V3W6Cr2 (C2/m)

The starting structure is a calculated one from the Alexandria database (agm005625924).

We optimised the atoms and lattice with plane-wave r2SCAN in our DFT code, keeping the symmetry. We then ran the hybrid HSE06 (our DFT code) on the result. For comparison we relaxed it with PBEsol (our DFT code) and the machine-learned potential PET-OMat-S.

Computing times, on virtual CPUs of a shared AMD EPYC server
Method | k-points | One run
r2SCAN (our DFT code) | 11×7×7 | 1.9 min on 2 CPUs
r2SCAN (VASP) | 11×7×7 | not given
PBEsol (our DFT code) | 11×7×7 | 78 s on 2 CPUs
r2SCAN+rVV10 (our DFT code) | 11×7×7 | 1.7 min on 2 CPUs
HSE06 (our DFT code) | 10×7×7 | 2.8 min on 16 CPUs
PET-OMat-S | n/a | 1.4 s on 1 CPU
One run is the wall time to compute the 11-atom cell from scratch, at fixed geometry with those k-points, plus any analysis of its bands, orbitals and charges, which differs between methods.

The properties listed below are for a state with no moment on Cr. HSE06 tends to make a metal's bands too wide and its moments too large, so a GGA is often nearer to measurement. The density of states is a broadened average over interpolated bands, and can be 20% or more from the value at the Fermi level itself.

data_V3W6Cr2
_symmetry_space_group_name_H-M 'C2/m'
_symmetry_Int_Tables_number 12
_cell_length_a 27.465
_cell_length_b 4.311
_cell_length_c 2.684
_cell_angle_alpha 90
_cell_angle_beta 93.71
_cell_angle_gamma 90
loop_
_atom_site_label
_atom_site_fract_x
_atom_site_fract_y
_atom_site_fract_z
V1 0 0 0
V2 0.1794 0 0.4567
Cr1 0.5411 0 0.3709
W1 0.0865 0 0.7257
W2 0.2735 0 0.1812
W3 0.6334 0 0.0999

Property | r2SCAN | HSE06 | PBEsol | PET-OMat-S
Formation energy (eV/atom) | 0.009 | n/a | −0.036 | −0.031
Volume per atom (Å³) | 14.42 | n/a | 14.19 | 14.66
Bulk modulus (GPa) | n/a | n/a | 280 | 254
Density of states within 0.4 eV of E_F (states/eV per atom) | 0.52 | 0.41 | 0.55 | n/a
Shear modulus (GPa) | n/a | n/a | 121 | 98
Debye temperature from elasticity (K) | n/a | n/a | 398 | 361
Highest phonon at Γ (cm⁻¹) | n/a | n/a | 318 | 306

It has no band gap in r2SCAN. It has none in HSE06 either.

At 0 K, PBEsol finds no imaginary vibration at the zone centre.